SrCrF6 (Fm-3m)

SrCrF6 was derived from SrMoF6 (Fm-3m) by replacing Mo by Cr.

Our DFT code relaxed the cell in PBEsol, with our DFT code's soft PAW datasets, plane waves to 420 eV, Gaussian smearing of 0.1 eV. A copy was also relaxed with the machine-learned potential PET-OMat-S and r2SCAN (our DFT code).

Computing times, on virtual CPUs of a shared AMD EPYC server
Method | k-points | One run
PBEsol (our DFT code) | 8×8×8 | 24 s on 1 CPU
r2SCAN (our DFT code) | 8×8×8 | 32 s on 1 CPU
r2SCAN+SOC (VASP) | 8×8×8 | not given
MS-B86bl (VASP) | 8×8×8 | not given
PET-OMat-S | n/a | under 1 s on 1 CPU
PBEsol+DMFT (w2dynamics) | 10×10×10 | not given
One run is the wall time to compute the 8-atom cell from scratch, at fixed geometry with those k-points, plus any analysis of its bands, orbitals and charges, which differs between methods. DMFT's k-points and times are for primitive cells, which can have fewer atoms, and one run covers its bands and all the iterations of its loop.

PBEsol often misses the gap of magnetic compounds like this one. The density of states is a broadened average over interpolated bands, and can be 20% or more from the value at the Fermi level itself. Bulk SrCrF6 was computed with parallel spins. At its relaxed geometry under PBEsol, the lower of two antiparallel starts ends within 15 meV per magnetic atom, so the true order is left open. A review of the runs doubts the band gap and density of states from r2SCAN (our DFT code), as the run may have ended in a false, metastable or unconverged electronic or spin state.

data_SrCrF6
_symmetry_space_group_name_H-M 'Fm-3m'
_symmetry_Int_Tables_number 225
_cell_length_a 8.428
_cell_length_b 8.428
_cell_length_c 8.428
_cell_angle_alpha 90
_cell_angle_beta 90
_cell_angle_gamma 90
loop_
_atom_site_label
_atom_site_fract_x
_atom_site_fract_y
_atom_site_fract_z
F1 0 0 0.2839
Sr1 0 0 0
Cr1 0 0 0.5

Property | Method and value
Formation energy (eV/atom) | PBEsol gives −3.042, r2SCAN gives −3.295
Spin moment per atom (μB) | PBEsol gives 0.25, r2SCAN gives 0.25
Volume per atom (Å³) | PBEsol gives 18.71, PET-OMat-S gives 19.74, r2SCAN gives 18.94
Bulk modulus (GPa) | PBEsol gives 54, PET-OMat-S gives 49
Density of states at E_F (states/eV per atom) | PBEsol gives 0.97, r2SCAN gives 0.98
Shear modulus (GPa) | PBEsol gives 20, PET-OMat-S gives 19

It has no band gap in PBEsol, and the states at the Fermi level are mainly Cr d and F p. The hybrid HSE06 in our DFT code has no result, as its electronic state failed the program's own checks. The hybrid HSE06 in the program VASP has no result, as it failed a test of convergence. Dynamical mean-field theory (PBEsol+DMFT in w2dynamics; U = 5.7 eV and J = 0.7 eV on Cr d; a static U of 12 eV on F p) describes the paramagnet at 600 K. Such results depend on U and J, and a gap is typically 0.6 eV off. The paramagnet is an insulator, whose states are 80% Cr d just below the gap and 87% just above. It has a gap of about 1.2 eV and unscreened d moments of up to 2.0 μB.

At 0 K, PBEsol finds a vibration that is very soft or unstable.